Relaxed structures: Nb3In

One point defect at a time was put into Nb3In: In-on-Nb antisite; In vacancy; B interstitial. The perfect cell has 32 atoms. Its lattice was held, and the atoms relaxed.

A neutral In-on-Nb antisite in Nb3In (Pm-3n), 32-atom cell, relaxed in PBEsol (Quantum ESPRESSO):
{"group": "I-4m2", "cell": {"a": 10.514, "c": 10.514}, "sites": [["In", "2c", 0, 0.5, 0.25], ["In", "8i", 0, 0.248, 0.8715], ["In", "8i", 0, 0.2492, 0.378], ["Nb", "2a", 0, 0, 0], ["Nb", "2b", 0, 0, 0.5], ["Nb", "2d", 0, 0.5, 0.75], ["Nb", "4e", 0, 0, 0.2561], ["Nb", "4f", 0, 0.5, 0.5148], ["Nb", "16j", 0.1233, 0.247, 0.1202], ["Nb", "16j", 0.1285, 0.2499, 0.6242]]}

A neutral In vacancy in Nb3In (Pm-3n), 32-atom cell, relaxed in PBEsol (Quantum ESPRESSO):
{"group": "Im-3", "cell": {"a": 10.514}, "sites": [["In", "6b", 0, 0, 0.5], ["In", "8c", 0.25, 0.25, 0.25], ["Nb", "24g", 0, 0.244, 0.1225], ["Nb", "24g", 0, 0.2514, 0.3736]]}

A neutral B interstitial in Nb3In (Pm-3n), 32-atom cell, relaxed in PBEsol (Quantum ESPRESSO):
{"group": "R3", "cell": {"a": 14.869, "c": 9.105}, "sites": [["B", "3a", 0, 0, 0.7532], ["In", "3a", 0, 0, 0.005], ["In", "3a", 0, 0, 0.4996], ["In", "9b", 0.0059, 0.5044, 0.0006], ["In", "9b", 0.1682, 0.8287, 0.8349], ["Nb", "9b", 0.0002, 0.1439, 0.7508], ["Nb", "9b", 0.0002, 0.8783, 0.2518], ["Nb", "9b", 0.0404, 0.8307, 0.5864], ["Nb", "9b", 0.0413, 0.7079, 0.0844], ["Nb", "9b", 0.0423, 0.3334, 0.5846], ["Nb", "9b", 0.0443, 0.2097, 0.0815], ["Nb", "9b", 0.1646, 0.7068, 0.5823], ["Nb", "9b", 0.1677, 0.4571, 0.0873]]}
